Zr3HfO8 (P-43m)

This crystal was built from Zr3TiO8 (P-42m; itself made from ZrO2 by substitution) by replacing Ti by Hf.

VASP relaxed the cell in PBEsol, with PBE PAW potentials (O, Zr_sv, Hf_pv), a 520 eV cutoff, Gaussian smearing of 0.02 eV. That geometry also served for G0W0@PBEsol (VASP). A copy was also relaxed with the machine-learned potential SevenNet-l3i5.

Computing times, on virtual CPUs of a shared server
Method | k-points | One run
PBEsol (VASP) | 5×5×5 | 44 s on 1 CPU
r2SCAN (VASP) | 5×5×5 | 2.6 min on 1 CPU
PBE0 (VASP) | 3×3×3 | 4.3 min on 2 CPUs
G0W0@PBEsol (VASP) | 2×2×2 | 6 min on 8 CPUs
SevenNet-l3i5 | n/a | under 1 s on 1 CPU
One run is the wall time to compute the 12-atom cell from scratch, at fixed geometry with those k-points, plus any analysis of its bands, orbitals and charges, which differs between methods.

A machine-learned potential finds that this structure, once disturbed, distorts and gains at least 12 meV per atom. The G0W0@PBEsol gap is rough, as its k-mesh is coarse. A static permittivity above about 25 can be sensitive to the pseudopotential for Hf. Programs then differ by 10 to 40%, and two that agree can share an error.

Property | Method and value
Band gap (eV) | PBEsol gives 4.09, G0W0@PBEsol gives 5.70
Formation energy (eV/atom) | PBEsol gives −3.564, SevenNet-l3i5 gives −3.350
Volume per atom (Å³) | PBEsol gives 10.94, SevenNet-l3i5 gives 11.48
Mean static permittivity | PBEsol gives 38.4
Harmonic-mean electron mass (m_e) | PBEsol gives 1.185
Mean electronic permittivity | PBEsol gives 5.56

In PBEsol the gap is indirect; the valence edge is mainly O p; the conduction edge is mainly Zr d.

At 0 K, PBEsol finds it unstable, with imaginary vibration at the zone centre (down to 40i cm⁻¹).

data_Zr3HfO8
_symmetry_space_group_name_H-M 'P-43m'
_symmetry_Int_Tables_number 215
_cell_length_a 5.083
_cell_length_b 5.083
_cell_length_c 5.083
_cell_angle_alpha 90
_cell_angle_beta 90
_cell_angle_gamma 90
loop_
_atom_site_label
_atom_site_fract_x
_atom_site_fract_y
_atom_site_fract_z
O1 0.2762 0.2762 0.2762
O2 0.2286 0.2286 0.7714
Hf1 0 0 0
Zr1 0 0.5 0.5